Relaxed structures: NbNiSi

In NbNiSi, a fraction x of the Nb atoms was replaced by Ta. Every composition used one cell of 12 atoms with 4 of these sites, and the atoms and the lattice relaxed.

NbNiSi (Pnma), relaxed in HISS (our DFT code):
{"group": "Pnma", "cell": {"a": 6.193, "b": 3.65, "c": 6.979}, "sites": [["Nb", "4c", 0.0155, 0.25, 0.8228], ["Ni", "4c", 0.1565, 0.25, 0.4301], ["Si", "4c", 0.2159, 0.75, 0.6139]]}

NbNiSi (Pnma), relaxed in HSE06 (our DFT code):
{"group": "Pnma", "cell": {"a": 6.208, "b": 3.662, "c": 7.016}, "sites": [["Nb", "4c", 0.0169, 0.25, 0.8232], ["Ni", "4c", 0.1554, 0.25, 0.431], ["Si", "4c", 0.2173, 0.75, 0.6151]]}

NbNiSi (Pnma), relaxed in WC (SIESTA):
{"group": "Pnma", "cell": {"a": 6.19, "b": 3.669, "c": 7.035}, "sites": [["Nb", "4c", 0.0188, 0.25, 0.8238], ["Ni", "4c", 0.1525, 0.25, 0.4331], ["Si", "4c", 0.2198, 0.75, 0.6173]]}

TaNb3Ni4Si4 (Pm), relaxed in PBEsol (our DFT code):
{"group": "Pm", "cell": {"a": 6.172, "b": 3.662, "c": 7.013, "beta": 90.04}, "sites": [["Nb", "1a", 0.0181, 0, 0.8232], ["Nb", "1b", 0.4818, 0.5, 0.3237], ["Nb", "1b", 0.9822, 0.5, 0.1771], ["Ni", "1a", 0.155, 0, 0.4328], ["Ni", "1a", 0.6529, 0, 0.0667], ["Ni", "1b", 0.3475, 0.5, 0.9311], ["Ni", "1b", 0.8442, 0.5, 0.5685], ["Si", "1a", 0.2806, 0, 0.1167], ["Si", "1a", 0.7814, 0, 0.3831], ["Si", "1b", 0.2182, 0.5, 0.6161], ["Si", "1b", 0.72, 0.5, 0.8841], ["Ta", "1a", 0.5181, 0, 0.6768]]}

TaNbNi2Si2 (Pmn21), relaxed in PBEsol (our DFT code):
{"group": "Pmn2_1", "cell": {"a": 3.664, "b": 6.166, "c": 7.006}, "sites": [["Nb", "2a", 0, 0.2678, 0.6766], ["Ni", "2a", 0, 0.4043, 0.069], ["Ni", "2a", 0, 0.9056, 0.4318], ["Si", "2a", 0, 0.0309, 0.1158], ["Si", "2a", 0, 0.5318, 0.3842], ["Ta", "2a", 0, 0.7673, 0.8227]]}

TaNbNi2Si2 (Pmn21), relaxed in HISS (our DFT code):
{"group": "Pmn2_1", "cell": {"a": 3.656, "b": 6.178, "c": 6.962}, "sites": [["Nb", "2a", 0, 0.265, 0.6778], ["Ni", "2a", 0, 0.4071, 0.0715], ["Ni", "2a", 0, 0.9082, 0.4292], ["Si", "2a", 0, 0.0339, 0.1125], ["Si", "2a", 0, 0.535, 0.3872], ["Ta", "2a", 0, 0.7642, 0.8218]]}

TaNbNi2Si2 (Pmn21), relaxed in HSE06 (our DFT code):
{"group": "Pmn2_1", "cell": {"a": 3.667, "b": 6.196, "c": 7.0}, "sites": [["Nb", "2a", 0, 0.2662, 0.6771], ["Ni", "2a", 0, 0.4063, 0.0708], ["Ni", "2a", 0, 0.9075, 0.4299], ["Si", "2a", 0, 0.0328, 0.1137], ["Si", "2a", 0, 0.5341, 0.3862], ["Ta", "2a", 0, 0.7654, 0.8223]]}

TaNbNi2Si2 (Pmn21), relaxed in WC (SIESTA):
{"group": "Pmn2_1", "cell": {"a": 3.67, "b": 6.173, "c": 7.019}, "sites": [["Nb", "2a", 0, 0.2681, 0.6761], ["Ni", "2a", 0, 0.4033, 0.0686], ["Ni", "2a", 0, 0.9046, 0.4322], ["Si", "2a", 0, 0.0304, 0.1164], ["Si", "2a", 0, 0.531, 0.3836], ["Ta", "2a", 0, 0.7677, 0.8231]]}

Ta3NbNi4Si4 (Pm), relaxed in PBEsol (our DFT code):
{"group": "Pm", "cell": {"a": 6.16, "b": 3.665, "c": 6.998, "beta": 90.06}, "sites": [["Nb", "1a", 0.0169, 0, 0.8229], ["Ni", "1a", 0.157, 0, 0.4296], ["Ni", "1a", 0.655, 0, 0.0699], ["Ni", "1b", 0.3458, 0.5, 0.9313], ["Ni", "1b", 0.8425, 0.5, 0.5684], ["Si", "1a", 0.2814, 0, 0.1147], ["Si", "1a", 0.7823, 0, 0.3851], ["Si", "1b", 0.2172, 0.5, 0.6157], ["Si", "1b", 0.719, 0.5, 0.8846], ["Ta", "1a", 0.5169, 0, 0.677], ["Ta", "1b", 0.4828, 0.5, 0.3232], ["Ta", "1b", 0.9832, 0.5, 0.1776]]}

TaNiSi (Pnma), relaxed in HISS (our DFT code):
{"group": "Pnma", "cell": {"a": 6.162, "b": 3.664, "c": 6.944}, "sites": [["Ni", "4c", 0.1597, 0.25, 0.4271], ["Si", "4c", 0.2147, 0.75, 0.6105], ["Ta", "4c", 0.013, 0.25, 0.8207]]}
